Relaxed structures: VNCl

Hydrostatic pressure was applied to VNCl. The atoms and the lattice relaxed at each pressure.

VNCl (Cmmm), at 2 GPa, spin-polarized, relaxed in PBE:
{"group": "Cmmm", "cell": {"a": 6.312, "b": 8.688, "c": 2.979}, "sites": [["Cl", "4j", 0, 0.213, 0.5], ["N", "4g", 0.203, 0.5, 0], ["V", "2a", 0, 0, 0], ["V", "2c", 0, 0.5, 0.5]]}

VNCl (Cmmm), at 4 GPa, spin-polarized, relaxed in PBE:
{"group": "Cmmm", "cell": {"a": 6.293, "b": 8.619, "c": 2.967}, "sites": [["Cl", "4j", 0, 0.2139, 0.5], ["N", "4g", 0.2031, 0.5, 0], ["V", "2a", 0, 0, 0], ["V", "2c", 0, 0.5, 0.5]]}

VNCl (Cmmm), at 6 GPa, spin-polarized, relaxed in PBE:
{"group": "Cmmm", "cell": {"a": 6.274, "b": 8.558, "c": 2.955}, "sites": [["Cl", "4j", 0, 0.2146, 0.5], ["N", "4g", 0.2031, 0.5, 0], ["V", "2a", 0, 0, 0], ["V", "2c", 0, 0.5, 0.5]]}
